Computed properties of Zr3Pd2PtZn3In3 (Imm2)

This crystal was modelled from ZrPtZnIn (F-43m) by replacing 66.7% of the Pt by Pd in an ordered pattern.

Method
The geometry is from r2SCAN (500 eV cutoff) under symmetry constraints. Values from PBEsol and the machine-learned potential PET-OMAD-S follow a separate relaxation.

Computing times, on virtual CPUs of a shared Intel Xeon server
Method | k-points | One run
r2SCAN | 10×10×10 | 3.1 min on 6 CPUs
PBEsol | 10×10×10 | 4.8 min on 2 CPUs
r2SCAN+D3(BJ)-ATM | 10×10×10 | 4.9 min on 2 CPUs
PET-OMAD-S | n/a | under 1 s on 1 CPU
One run is the wall time to compute the 12-atom cell from scratch, at fixed geometry with those k-points, plus any analysis of its bands, orbitals and charges, which differs between methods.

The density of states is a broadened average over interpolated bands, and can be 20% or more from the value at the Fermi level itself.

Structure
data_Zr3Pd2PtZn3In3
_symmetry_space_group_name_H-M 'Imm2'
_symmetry_Int_Tables_number 44
_cell_length_a 4.647
_cell_length_b 13.953
_cell_length_c 6.596
_cell_angle_alpha 90
_cell_angle_beta 90
_cell_angle_gamma 90
loop_
_atom_site_label
_atom_site_fract_x
_atom_site_fract_y
_atom_site_fract_z
Zn1 0 0.1707 0.2448
Zn2 0 0.5 0.2593
Zr1 0 0.3377 0.9967
Zr2 0 0 0.006
In1 0 0.3306 0.4984
In2 0 0 0.5042
Pd1 0 0.1671 0.7536
Pt1 0.5 0 0.2434

Properties
Method | Formation energy (eV/atom) | Volume per atom (Å³) | Bulk modulus (GPa) | Density of states within 0.4 eV of E_F (states/eV per atom)
r2SCAN | −0.557 | 17.82 | n/a | 0.35
PBEsol | −0.524 | 17.44 | n/a | 0.37
PET-OMAD-S | −0.518 | 17.47 | 124 | n/a

It has no band gap in r2SCAN.

Stability
At 0 K, r2SCAN finds no imaginary vibration at the zone centre.